Relaxed structures: TiAl

In TiAl, every Ti atom was replaced by Ni, Cu or Ta. Each began in the structure of TiAl, and the atoms and the lattice relaxed within its symmetry.

NiAl (P4/mmm), held on the lattice of TiAl, spin-polarized, relaxed in PBE (VASP):
{"group": "P4/mmm", "cell": {"a": 2.825, "c": 4.066}, "sites": [["Al", "1a", 0, 0, 0], ["Ni", "1d", 0.5, 0.5, 0.5]]}
